Relaxed structures: Ti4MnSe8

In Ti4MnSe8, one Se atom in 16 (3-fold site) was replaced by P, As or Sb. All runs used one cell of 26 atoms, in which the atoms and the lattice relaxed.

P substituting for Se (3-fold site) in Ti4MnSe8 (R-3m), 1 in 16, spin-polarized, relaxed in PBEsol:
{"group": "R3m", "cell": {"a": 7.001, "c": 37.332}, "sites": [["Mn", "3a", 0, 0, 0.4997], ["Mn", "3a", 0, 0, 0.9979], ["P", "3a", 0, 0, 0.8792], ["Se", "3a", 0, 0, 0.1248], ["Se", "3a", 0, 0, 0.3761], ["Se", "3a", 0, 0, 0.6234], ["Se", "9b", 0.0009, 0.5005, 0.375], ["Se", "9b", 0.0035, 0.5018, 0.8747], ["Se", "9b", 0.1696, 0.3392, 0.4587], ["Se", "9b", 0.1708, 0.3417, 0.9585], ["Ti", "3a", 0, 0, 0.249], ["Ti", "3a", 0, 0, 0.7494], ["Ti", "9b", 0.1668, 0.3336, 0.0838], ["Ti", "9b", 0.1716, 0.3432, 0.5828]]}

As substituting for Se (3-fold site) in Ti4MnSe8 (R-3m), 1 in 16, spin-polarized, relaxed in PBEsol:
{"group": "R3m", "cell": {"a": 7.006, "c": 37.322}, "sites": [["As", "3a", 0, 0, 0.8753], ["Mn", "3a", 0, 0, 0.4987], ["Mn", "3a", 0, 0, 0.9981], ["Se", "3a", 0, 0, 0.1251], ["Se", "3a", 0, 0, 0.3764], ["Se", "3a", 0, 0, 0.6239], ["Se", "9b", 0, 0.5, 0.3752], ["Se", "9b", 0.0027, 0.5013, 0.8748], ["Se", "9b", 0.1705, 0.341, 0.4589], ["Se", "9b", 0.1705, 0.341, 0.9585], ["Ti", "3a", 0, 0, 0.249], ["Ti", "3a", 0, 0, 0.7492], ["Ti", "9b", 0.167, 0.334, 0.0842], ["Ti", "9b", 0.1694, 0.3387, 0.5833]]}

Sb substituting for Se (3-fold site) in Ti4MnSe8 (R-3m), 1 in 16, spin-polarized, relaxed in PBEsol:
{"group": "R3m", "cell": {"a": 7.0, "c": 37.588}, "sites": [["Mn", "3a", 0, 0, 0.4947], ["Mn", "3a", 0, 0, 0.9983], ["Sb", "3a", 0, 0, 0.8683], ["Se", "3a", 0, 0, 0.1252], ["Se", "3a", 0, 0, 0.377], ["Se", "3a", 0, 0, 0.626], ["Se", "9b", 0.1677, 0.3355, 0.2086], ["Se", "9b", 0.1679, 0.3357, 0.7087], ["Se", "9b", 0.1706, 0.3412, 0.9585], ["Se", "9b", 0.1729, 0.3458, 0.4587], ["Ti", "3a", 0, 0, 0.2485], ["Ti", "3a", 0, 0, 0.7482], ["Ti", "9b", 0.0053, 0.5027, 0.2521], ["Ti", "9b", 0.1672, 0.3344, 0.0846]]}
